Relaxed structures: CaFe2P2

In CaFe2P2, every Fe atom was replaced by Co or Ru. Each began in the structure of CaFe2P2, and the atoms and the lattice relaxed within its symmetry.

CaFe2P2 (I4/mmm), relaxed in PBEsol (VASP):
{"group": "I4/mmm", "cell": {"a": 3.793, "c": 9.642}, "sites": [["Ca", "2a", 0, 0, 0], ["Fe", "4d", 0, 0.5, 0.25], ["P", "4e", 0, 0, 0.3622]]}

CaFe2P2 (I4/mmm), relaxed in PBE (GPAW):
{"group": "I4/mmm", "cell": {"a": 3.842, "c": 9.919}, "sites": [["Ca", "2a", 0, 0, 0], ["Fe", "4d", 0, 0.5, 0.25], ["P", "4e", 0, 0, 0.3604]]}

CaRu2P2 (I4/mmm), relaxed in PBEsol (VASP):
{"group": "I4/mmm", "cell": {"a": 4.031, "c": 9.641}, "sites": [["Ca", "2a", 0, 0, 0], ["P", "4e", 0, 0, 0.369], ["Ru", "4d", 0, 0.5, 0.25]]}

CaRu2P2 (I4/mmm), held on the lattice of CaFe2P2, relaxed in PBEsol (VASP):
{"group": "I4/mmm", "cell": {"a": 3.793, "c": 9.642}, "sites": [["Ca", "2a", 0, 0, 0], ["P", "4e", 0, 0, 0.3776], ["Ru", "4d", 0, 0.5, 0.25]]}
